Crystal record: Ag5CuSn6 (P-3m1)

Ag5CuSn6 was built from Au5CuSn6 (P-3m1; itself made from AuSn by substitution) by replacing Au by Ag.

The geometry is from PBEsol (VASP, 500 eV cutoff) under symmetry constraints. Values from the machine-learned potential SevenNet-l3i5, r2SCAN (our DFT code) and PBE (our DFT code) follow a separate relaxation.

Computing times, on virtual CPUs of a shared Intel Xeon (Granite Rapids) server
Method | k-points | One run
PBEsol (VASP) | 9×9×2 | not given
PBE (our DFT code) | 9×9×2 | 30 s on 1 CPU
r2SCAN (our DFT code) | 9×9×2 | 3.7 min on 1 CPU
SevenNet-l3i5 | n/a | under 1 s on 1 CPU
One run is the wall time to compute the 12-atom cell from scratch, at fixed geometry with those k-points, plus any analysis of its bands, orbitals and charges, which differs between methods.

A machine-learned potential finds that this structure, once disturbed, distorts and gains at least 9 meV per atom. The density of states is a broadened average over interpolated bands, and can be 20% or more from the value at the Fermi level itself.

Property | PBEsol | SevenNet-l3i5 | r2SCAN | PBE
Formation energy (eV/atom) | −0.017 | 0.027 | 0.085 | 0.020
Volume per atom (Å³) | 21.72 | 23.21 | 22.33 | 23.12
Density of states within 0.4 eV of E_F (states/eV per atom) | 0.35 | n/a | 0.34 | 0.38
Highest phonon at Γ (cm⁻¹) | n/a | 175 | n/a | n/a

It has no band gap in PBEsol.

At 0 K, PBEsol in our DFT code finds no imaginary vibration at the zone centre, though SevenNet-l3i5 finds almost no stiffness against one strain.

data_Ag5CuSn6
_symmetry_space_group_name_H-M 'P-3m1'
_symmetry_Int_Tables_number 164
_cell_length_a 4.297
_cell_length_b 4.297
_cell_length_c 16.294
_cell_angle_alpha 90
_cell_angle_beta 90
_cell_angle_gamma 120
loop_
_atom_site_label
_atom_site_fract_x
_atom_site_fract_y
_atom_site_fract_z
Cu1 0 0 0.5
Sn1 0.6667 0.3333 0.0861
Sn2 0.6667 0.3333 0.4296
Sn3 0.3333 0.6667 0.2549
Ag1 0 0 0
Ag2 0 0 0.1703
Ag3 0 0 0.3406